Relaxed structures: Cs2Tl2Br3Cl3

A uniaxial stress strained Cs2Tl2Br3Cl3 along [010]. Positive strain is tensile. The atoms and the rest of the lattice relaxed, so that the only stress is the imposed one.

Cs2Tl2Br3Cl3 (Fmm2), -1.6% uniaxial strain along [010], relaxed in r2SCAN (VASP):
{"group": "Fmm2", "cell": {"a": 11.217, "b": 11.484, "c": 11.482}, "sites": [["Br", "4a", 0, 0, 0.2377], ["Br", "8c", 0, 0.2372, 0.9964], ["Cl", "4a", 0, 0, 0.7672], ["Cl", "8d", 0.2345, 0, 0.994], ["Cs", "8b", 0.25, 0.25, 0.2537], ["Tl", "4a", 0, 0, 0.5098], ["Tl", "4a", 0, 0, 0.9971]]}

Cs2Tl2Br3Cl3 (Fmm2), -1.6% uniaxial strain along [010], relaxed in PBEsol (VASP):
{"group": "Fmm2", "cell": {"a": 11.08, "b": 11.336, "c": 11.34}, "sites": [["Br", "4a", 0, 0, 0.7605], ["Br", "8c", 0, 0.2396, 0.0033], ["Cl", "4a", 0, 0, 0.2361], ["Cl", "8d", 0.2372, 0, 0.0083], ["Cs", "8b", 0.25, 0.25, 0.2427], ["Tl", "4a", 0, 0, 0.0036], ["Tl", "4a", 0, 0, 0.491]]}

Cs2Tl2Br3Cl3 (Fmm2), -0.8% uniaxial strain along [010], relaxed in r2SCAN (VASP):
{"group": "Fmm2", "cell": {"a": 11.199, "b": 11.578, "c": 11.463}, "sites": [["Br", "4a", 0, 0, 0.2376], ["Br", "8c", 0, 0.2367, 0.9967], ["Cl", "4a", 0, 0, 0.7673], ["Cl", "8d", 0.2344, 0, 0.9939], ["Cs", "8b", 0.25, 0.25, 0.2536], ["Tl", "4a", 0, 0, 0.5096], ["Tl", "4a", 0, 0, 0.997]]}

Cs2Tl2Br3Cl3 (Fmm2), -0.8% uniaxial strain along [010], relaxed in PBEsol (VASP):
{"group": "Fmm2", "cell": {"a": 11.064, "b": 11.429, "c": 11.323}, "sites": [["Br", "4a", 0, 0, 0.2392], ["Br", "8c", 0, 0.2391, 0.9971], ["Cl", "4a", 0, 0, 0.764], ["Cl", "8d", 0.237, 0, 0.9912], ["Cs", "8b", 0.25, 0.25, 0.2576], ["Tl", "4a", 0, 0, 0.5087], ["Tl", "4a", 0, 0, 0.9963]]}

Cs2Tl2Br3Cl3 (Fmm2), +0.8% uniaxial strain along [010], relaxed in r2SCAN (VASP):
{"group": "Fmm2", "cell": {"a": 11.167, "b": 11.765, "c": 11.431}, "sites": [["Br", "4a", 0, 0, 0.2371], ["Br", "8c", 0, 0.2358, 0.9973], ["Cl", "4a", 0, 0, 0.7675], ["Cl", "8d", 0.234, 0, 0.9932], ["Cs", "8b", 0.25, 0.25, 0.2542], ["Tl", "4a", 0, 0, 0.5092], ["Tl", "4a", 0, 0, 0.9969]]}

Cs2Tl2Br3Cl3 (Fmm2), +0.8% uniaxial strain along [010], relaxed in PBEsol (VASP):
{"group": "Fmm2", "cell": {"a": 11.03, "b": 11.613, "c": 11.287}, "sites": [["Br", "4a", 0, 0, 0.2388], ["Br", "8c", 0, 0.2381, 0.9977], ["Cl", "4a", 0, 0, 0.7642], ["Cl", "8d", 0.2366, 0, 0.9906], ["Cs", "8b", 0.25, 0.25, 0.258], ["Tl", "4a", 0, 0, 0.5083], ["Tl", "4a", 0, 0, 0.9962]]}

Cs2Tl2Br3Cl3 (Fmm2), +1.6% uniaxial strain along [010], relaxed in r2SCAN (VASP):
{"group": "Fmm2", "cell": {"a": 11.152, "b": 11.858, "c": 11.416}, "sites": [["Br", "4a", 0, 0, 0.2369], ["Br", "8c", 0, 0.2353, 0.9975], ["Cl", "4a", 0, 0, 0.7676], ["Cl", "8d", 0.2339, 0, 0.9928], ["Cs", "8b", 0.25, 0.25, 0.2545], ["Tl", "4a", 0, 0, 0.5091], ["Tl", "4a", 0, 0, 0.9969]]}

Cs2Tl2Br3Cl3 (Fmm2), +1.6% uniaxial strain along [010], relaxed in PBEsol (VASP):
{"group": "Fmm2", "cell": {"a": 11.016, "b": 11.705, "c": 11.271}, "sites": [["Br", "4a", 0, 0, 0.2386], ["Br", "8c", 0, 0.2376, 0.9979], ["Cl", "4a", 0, 0, 0.7643], ["Cl", "8d", 0.2365, 0, 0.9904], ["Cs", "8b", 0.25, 0.25, 0.258], ["Tl", "4a", 0, 0, 0.5082], ["Tl", "4a", 0, 0, 0.9962]]}

Cs2Tl2Br3Cl3 (Fmm2), +1.6% uniaxial strain along [010], other dimensions held, relaxed in r2SCAN (VASP):
{"group": "Fmm2", "cell": {"a": 11.182, "b": 11.858, "c": 11.446}, "sites": [["Br", "4a", 0, 0, 0.2367], ["Br", "8c", 0, 0.2352, 0.9973], ["Cl", "4a", 0, 0, 0.7679], ["Cl", "8d", 0.2336, 0, 0.9933], ["Cs", "8b", 0.25, 0.25, 0.2542], ["Tl", "4a", 0, 0, 0.509], ["Tl", "4a", 0, 0, 0.9968]]}

Cs2Tl2Br3Cl3 (Fmm2), +1.6% uniaxial strain along [010], other dimensions held, relaxed in PBEsol (VASP):
{"group": "Fmm2", "cell": {"a": 11.044, "b": 11.705, "c": 11.302}, "sites": [["Br", "4a", 0, 0, 0.2381], ["Br", "8c", 0, 0.2374, 0.9977], ["Cl", "4a", 0, 0, 0.7645], ["Cl", "8d", 0.2361, 0, 0.9902], ["Cs", "8b", 0.25, 0.25, 0.2587], ["Tl", "4a", 0, 0, 0.5082], ["Tl", "4a", 0, 0, 0.996]]}
